Relaxed structures: BiSbSe3

Biaxial strain was applied to a sheet of BiSbSe3 in its plane. Positive strain is tensile. Only the atoms relaxed in the strained cells.

A sheet of BiSbSe3, +0.75% biaxial strain in its plane, relaxed in PBEsol (VASP):
5
Lattice="4.0839 0 0 -2.0419 3.5368 0 0 0 19.9349" pbc="T T F"
Se 2.042 1.179 6.535
Sb 0 2.358 8.042
Se 0 0 9.87
Bi 2.042 1.179 11.811
Se 0 2.358 13.398

A sheet of BiSbSe3, +1.5% biaxial strain in its plane, relaxed in PBEsol (VASP):
5
Lattice="4.1143 0 0 -2.0571 3.5631 0 0 0 19.9349" pbc="T T F"
Se 2.057 1.188 6.562
Sb 0 2.375 8.055
Se 0 0 9.871
Bi 2.057 1.188 11.798
Se 0 2.375 13.37

A sheet of BiSbSe3, +2.25% biaxial strain in its plane, relaxed in PBEsol (VASP):
5
Lattice="4.1447 0 0 -2.0723 3.5894 0 0 0 19.9349" pbc="T T F"
Se 2.072 1.196 6.589
Sb 0 2.393 8.068
Se 0 0 9.872
Bi 2.072 1.196 11.785
Se 0 2.393 13.342
